ReWSe4 (P-3m1)

ReWSe4 was built from WTe2 (P63/mmc) by making a 2 + 2 superlattice of W and Re (0001) planes, then replacing Te by Se.

Method
Structure relaxed by rev-vdW-DF2 in the program VASP. Also run on that structure: r2SCAN+SOC (VASP).

Computing times, on virtual CPUs of a shared Intel Xeon server
Method | k-points | One run
rev-vdW-DF2 (VASP) | 10×10×1 | 2.1 min on 12 CPUs
r2SCAN+SOC (VASP) | 10×10×1 | 8.4 min on 8 CPUs
OFR2 (VASP) | 10×10×1 | 8.4 min on 1 CPU
One run is the wall time to compute the 12-atom cell from scratch, at fixed geometry with those k-points, plus any analysis of its bands, orbitals and charges, which differs between methods.

A machine-learned potential finds that this structure, once disturbed, distorts and gains at least 49 meV per atom. The density of states is a broadened average over interpolated bands, and can be 20% or more from the value at the Fermi level itself. A review of the runs doubts the density of states from r2SCAN+SOC (VASP) and OFR2 (VASP), as a missing or small moment may come from starting with too little spin, or none.

Structure
data_ReWSe4
_symmetry_space_group_name_H-M 'P-3m1'
_symmetry_Int_Tables_number 164
_cell_length_a 3.3
_cell_length_b 3.3
_cell_length_c 25.888
_cell_angle_alpha 90
_cell_angle_beta 90
_cell_angle_gamma 120
loop_
_atom_site_label
_atom_site_fract_x
_atom_site_fract_y
_atom_site_fract_z
Se1 0.6667 0.3333 0.0577
Se2 0.3333 0.6667 0.4387
Se3 0.6667 0.3333 0.1869
Se4 0.3333 0.6667 0.3082
Re1 0.3333 0.6667 0.1232
W1 0.6667 0.3333 0.3735

Properties
Property | rev-vdW-DF2 | r2SCAN+SOC
Formation energy (eV/atom) | −0.314 | n/a
Volume per atom (Å³) | 20.34 | n/a
Density of states within 0.4 eV of E_F (states/eV per atom) | 0.54 | 0.46

It has no band gap in rev-vdW-DF2, and the states at the Fermi level are mainly Re d.